Relaxed structures: MgZrCo2

Biaxial strain was applied to MgZrCo2 in the (110) plane. Positive strain is tensile. The atoms and the rest of the lattice relaxed, so that the only stress is the imposed one.

MgZrCo2 (Fm-3m), +1.5% biaxial strain in the (110) plane, relaxed in r2SCAN (VASP):
{"group": "Immm", "cell": {"a": 4.284, "b": 4.394, "c": 6.214}, "sites": [["Co", "4j", 0, 0.5, 0.2499], ["Mg", "2a", 0, 0, 0], ["Zr", "2c", 0, 0, 0.5]]}

MgZrCo2 (Fm-3m), +1.5% biaxial strain in the (110) plane, relaxed in PBEsol (GPAW):
{"group": "Immm", "cell": {"a": 4.257, "b": 4.371, "c": 6.182}, "sites": [["Co", "4j", 0, 0.5, 0.2498], ["Mg", "2a", 0, 0, 0], ["Zr", "2c", 0, 0, 0.5]]}

MgZrCo2 (Fm-3m), +3% biaxial strain in the (110) plane, relaxed in r2SCAN (VASP):
{"group": "Immm", "cell": {"a": 4.238, "b": 4.459, "c": 6.306}, "sites": [["Co", "4j", 0, 0.5, 0.2498], ["Mg", "2a", 0, 0, 0], ["Zr", "2c", 0, 0, 0.5]]}

MgZrCo2 (Fm-3m), +3% biaxial strain in the (110) plane, relaxed in PBEsol (GPAW):
{"group": "Immm", "cell": {"a": 4.206, "b": 4.436, "c": 6.273}, "sites": [["Co", "4j", 0, 0.5, 0.2494], ["Mg", "2a", 0, 0, 0], ["Zr", "2c", 0, 0, 0.5]]}

MgZrCo2 (Fm-3m), +4.5% biaxial strain in the (110) plane, relaxed in r2SCAN (VASP):
{"group": "Immm", "cell": {"a": 4.189, "b": 4.524, "c": 6.398}, "sites": [["Co", "4j", 0, 0.5, 0.2495], ["Mg", "2a", 0, 0, 0], ["Zr", "2c", 0, 0, 0.5]]}

MgZrCo2 (Fm-3m), +4.5% biaxial strain in the (110) plane, relaxed in PBEsol (GPAW):
{"group": "Immm", "cell": {"a": 4.153, "b": 4.501, "c": 6.365}, "sites": [["Co", "4j", 0, 0.5, 0.2488], ["Mg", "2a", 0, 0, 0], ["Zr", "2c", 0, 0, 0.5]]}

MgZrCo2 (Fm-3m), +4.5% biaxial strain in the (110) plane, other dimensions held, relaxed in r2SCAN (VASP):
{"group": "Immm", "cell": {"a": 4.329, "b": 4.524, "c": 6.398}, "sites": [["Co", "4j", 0, 0.5, 0.2497], ["Mg", "2a", 0, 0, 0], ["Zr", "2c", 0, 0, 0.5]]}

MgZrCo2 (Fm-3m), +4.5% biaxial strain in the (110) plane, other dimensions held, relaxed in PBEsol (GPAW):
{"group": "Immm", "cell": {"a": 4.307, "b": 4.501, "c": 6.365}, "sites": [["Co", "4j", 0, 0.5, 0.2491], ["Mg", "2a", 0, 0, 0], ["Zr", "2c", 0, 0, 0.5]]}
